Relaxed structures: FePd6Ni2

Biaxial strain was applied to FePd6Ni2 in the (001) plane. Positive strain is tensile. Indices refer to the conventional cell of the ordered crystal (Fmmm). On the tetragonal axes of the simpler crystal in which Fe and Ni aren't told apart, (001) is of the type {110}. The atoms and the rest of the lattice relaxed, so that the only stress is the imposed one.

FePd6Ni2 (Fmmm), spin-polarized, relaxed in PBEsol (VASP):
{"group": "Fmmm", "cell": {"a": 3.821, "b": 11.014, "c": 11.446}, "sites": [["Fe", "4a", 0, 0, 0], ["Ni", "8i", 0, 0, 0.3346], ["Pd", "8h", 0, 0.1583, 0.5], ["Pd", "16m", 0, 0.1577, 0.1669]]}

FePd6Ni2 (Fmmm), -1.2% biaxial strain in the (001) plane, spin-polarized, relaxed in PBEsol (VASP):
{"group": "Fmmm", "cell": {"a": 3.775, "b": 10.882, "c": 11.613}, "sites": [["Fe", "4a", 0, 0, 0], ["Ni", "8i", 0, 0, 0.3346], ["Pd", "8h", 0, 0.1582, 0.5], ["Pd", "16m", 0, 0.1576, 0.167]]}

FePd6Ni2 (Fmmm), +1.2% biaxial strain in the (001) plane, spin-polarized, relaxed in PBEsol (VASP):
{"group": "Fmmm", "cell": {"a": 3.867, "b": 11.146, "c": 11.279}, "sites": [["Fe", "4a", 0, 0, 0], ["Ni", "8i", 0, 0, 0.3346], ["Pd", "8h", 0, 0.1585, 0.5], ["Pd", "16m", 0, 0.1577, 0.1668]]}

FePd6Ni2 (Fmmm), +2.4% biaxial strain in the (001) plane, spin-polarized, relaxed in PBEsol (VASP):
{"group": "Fmmm", "cell": {"a": 3.912, "b": 11.11, "c": 11.278}, "sites": [["Fe", "4a", 0, 0, 0], ["Ni", "8h", 0, 0.1654, 0.5], ["Pd", "8i", 0, 0, 0.3413], ["Pd", "16m", 0, 0.1668, 0.1577]]}

FePd6Ni2 (Fmmm), +2.4% biaxial strain in the (001) plane, other dimensions held, spin-polarized, relaxed in PBEsol (VASP):
{"group": "Fmmm", "cell": {"a": 3.912, "b": 11.278, "c": 11.445}, "sites": [["Fe", "4a", 0, 0, 0], ["Ni", "8i", 0, 0, 0.3347], ["Pd", "8h", 0, 0.1581, 0.5], ["Pd", "16m", 0, 0.1573, 0.1668]]}
